In3Na5O4 (Pmm2)

In3Na5O4 was built from In3Cu5O4 (Pm; itself made from Cu2O by substitution) by replacing Cu by Na.

The geometry is from PBE (VASP, 520 eV cutoff) under symmetry constraints. Values from the machine-learned potential SevenNet-l3i5 follow a separate relaxation.

Computing times, on virtual CPUs of a shared server
Method | k-points | One run
PBE (VASP) | 7×5×5 | 2.6 min on 2 CPUs
TPSS (VASP) | 7×5×5 | 6.6 min on 4 CPUs
SevenNet-l3i5 | n/a | under 1 s on 1 CPU
One run is the wall time to compute the 12-atom cell from scratch, at fixed geometry with those k-points, plus any analysis of its bands, orbitals and charges, which differs between methods.

An atom moved by 1.4 Å as the cell relaxed, so its bonds may not be those that it was built with. The cell's proportions changed by 96% as it relaxed. The density of states is a broadened average over interpolated bands, and can be 20% or more from the value at the Fermi level itself.

data_In3Na5O4
_symmetry_space_group_name_H-M 'Pmm2'
_symmetry_Int_Tables_number 25
_cell_length_a 3.524
_cell_length_b 7.839
_cell_length_c 8.157
_cell_angle_alpha 90
_cell_angle_beta 90
_cell_angle_gamma 90
loop_
_atom_site_label
_atom_site_fract_x
_atom_site_fract_y
_atom_site_fract_z
O1 0 0 0.4889
O2 0.5 0 0.0087
O3 0.5 0.5 0.1198
O4 0.5 0.5 0.5168
Na1 0.5 0.1889 0.4971
Na2 0 0 0.7843
Na3 0 0 0.1984
Na4 0 0.5 0.2946
In1 0.5 0.2879 0.9514
In2 0 0.5 0.6915

Property | PBE | SevenNet-l3i5
Formation energy (eV/atom) | −1.021 | −1.027
Volume per atom (Å³) | 18.78 | 18.56
Density of states within 0.4 eV of E_F (states/eV per atom) | 0.13 | n/a

It has no band gap in PBE, and the states at the Fermi level are mainly O p, In s and In p.

At 0 K, SevenNet-l3i5 finds it unstable, with imaginary vibration at the zone centre (down to 108i cm⁻¹).